Relaxed structures: NiAl

Films of NiAl with (11-20) faces were cut to different thicknesses. Each has the bulk's composition, and bare surfaces. Indices refer to the conventional cell of the ordered crystal (R-3m). On the cubic axes of the simpler crystal in which Al and Ni aren't told apart, (11-20) is of the type {110}. The in-plane lattice was held at the bulk's, and all atoms relaxed.

The (11-20) surface of NiAl (R-3m), 4.1 Å film, relaxed in PBE:
6
Lattice="4.2091 -0.0005 0 -1.772 4.3866 0 0 0 15.731" pbc="T T F"
Al 2.105 0 6.447
Ni -0.886 2.193 6.651
Ni 0 0 7.865
Al 1.219 2.193 7.865
Ni -0.886 2.193 9.08
Al 2.105 0 9.284

The (11-20) surface of NiAl (R-3m), 5.5 Å film, relaxed in PBE:
8
Lattice="4.2091 -0.0005 0 -1.772 4.3866 0 0 0 17.0965" pbc="T T F"
Al 2.105 0 6.422
Ni -0.886 2.193 6.749
Ni 0 0 7.768
Al 1.219 2.193 7.834
Al 2.105 0 9.262
Ni -0.886 2.193 9.329
Ni 0 0 10.348
Al 1.219 2.193 10.674

The (11-20) surface of NiAl (R-3m), 6.8 Å film, relaxed in PBE:
10
Lattice="4.2091 -0.0005 0 -1.772 4.3866 0 0 0 18.462" pbc="T T F"
Al 2.105 0 6.431
Ni -0.886 2.193 6.704
Ni 0 0 7.802
Al 1.219 2.193 7.806
Al 2.105 0 9.231
Ni -0.886 2.193 9.231
Ni 0 0 10.66
Al 1.219 2.193 10.656
Ni -0.886 2.193 11.758
Al 2.105 0 12.031

The (11-20) surface of NiAl (R-3m), 8.2 Å film, relaxed in PBE:
12
Lattice="4.2091 -0.0005 0 -1.772 4.3866 0 0 0 19.8275" pbc="T T F"
Al 2.105 0 6.445
Ni -0.886 2.193 6.747
Ni 0 0 7.819
Al 1.219 2.193 7.829
Al 2.105 0 9.203
Ni -0.886 2.193 9.302
Ni 0 0 10.526
Al 1.219 2.193 10.625
Al 2.105 0 11.998
Ni -0.886 2.193 12.008
Ni 0 0 13.081
Al 1.219 2.193 13.383
